Relaxed structures: Cd3SSe2

Films of Cd3SSe2 with (110) faces were cut to different thicknesses. Each has the bulk's composition, and bare surfaces. Indices refer to the conventional cell of the ordered crystal (Cmc21). On the hexagonal axes of the simpler crystal in which S and Se aren't told apart, (110) is of the type {21-30}. The in-plane lattice was held at the bulk's, and all atoms relaxed.

Cd3SSe2 (Cmc21), relaxed in PBE (VASP):
{"group": "Cmc2_1", "cell": {"a": 4.323, "b": 22.487, "c": 7.046}, "sites": [["Cd", "4a", 0, 0.1159, 0.5067], ["Cd", "4a", 0, 0.2261, 0.9884], ["Cd", "4a", 0, 0.444, 0.5055], ["S", "4a", 0, 0.2246, 0.6202], ["Se", "4a", 0, 0.1147, 0.1257], ["Se", "4a", 0, 0.4431, 0.1258]]}

The (110) surface of Cd3SSe2 (Cmc21), 4.2 Å film, relaxed in PBE (VASP):
12
Lattice="7.0459 0 0 0 11.4495 0 0 0 16.2711" pbc="T T F"
Se 4.511 8.957 6.326
S 0.994 6.625 6.918
Se 4.631 1.74 7.395
Cd 6.894 8.815 7.362
Cd 3.357 7.008 7.638
Cd 3.375 10.914 7.63
Cd 6.898 1.351 8.641
Cd 6.88 5.257 8.633
Cd 3.371 3.45 8.91
Se 1.108 10.526 8.876
S 4.517 5.64 9.353
Se 0.988 3.308 9.945

The (110) surface of Cd3SSe2 (Cmc21), 8.5 Å film, relaxed in PBE (VASP):
24
Lattice="7.0459 0 0 0 11.4495 0 0 0 20.516" pbc="T T F"
Se 4.403 9.028 6.225
S 0.919 6.466 6.985
Cd 6.812 8.665 7.089
Se 4.419 1.787 7.531
Cd 3.291 7.04 7.478
Cd 3.724 10.75 8.144
Cd 6.8 1.47 8.453
Se 0.993 10.592 8.468
Cd 0.03 5.766 9.248
S 4.459 5.769 9.345
Cd 3.665 3.293 9.565
Se 0.962 3.3 9.905
Se 4.485 9.781 10.611
Cd 0.142 9.788 10.951
S 0.936 7.312 11.171
Cd 3.553 7.316 11.268
Se 4.515 2.49 12.048
Cd 3.277 0.162 12.063
Cd 0.201 2.331 12.372
Cd 6.814 6.042 13.038
Se 0.897 11.294 12.985
Cd 3.289 4.416 13.427
S 4.442 6.616 13.531
Se 0.88 4.053 14.291

The (110) surface of Cd3SSe2 (Cmc21), 12.7 Å film, relaxed in PBE (VASP):
36
Lattice="7.0459 0 0 0 11.4495 0 0 0 24.7609" pbc="T T F"
Se 4.354 9.023 6.23
S 0.887 6.456 7.028
Cd 6.771 8.644 7.049
Se 4.373 1.786 7.53
Cd 3.26 7.039 7.501
Cd 3.701 10.751 8.165
Cd 6.766 1.467 8.406
Se 0.964 10.595 8.387
Cd 7.033 5.787 9.305
S 4.427 5.757 9.369
Cd 3.641 3.271 9.588
Se 0.941 3.315 9.821
Se 4.46 9.762 10.612
Cd 0.109 9.721 10.814
S 0.926 7.31 11.217
Cd 3.529 7.3 11.256
Se 4.467 2.487 12.05
Cd 0.108 2.469 12.24
Cd 3.631 11.428 12.521
Se 0.944 11.411 12.711
Cd 0.007 6.598 13.505
S 4.449 6.588 13.544
Cd 3.632 4.176 13.946
Se 0.937 4.136 14.149
Se 4.464 10.583 14.94
Cd 0.118 10.626 15.172
S 0.904 8.141 15.392
Cd 3.51 8.111 15.456
Cd 3.243 0.981 16.355
Se 4.487 3.302 16.374
Cd 0.178 3.147 16.596
Se 0.85 0.662 17.231
Cd 6.783 6.859 17.26
Cd 3.248 5.253 17.712
S 4.409 7.441 17.733
Se 0.831 4.875 18.531
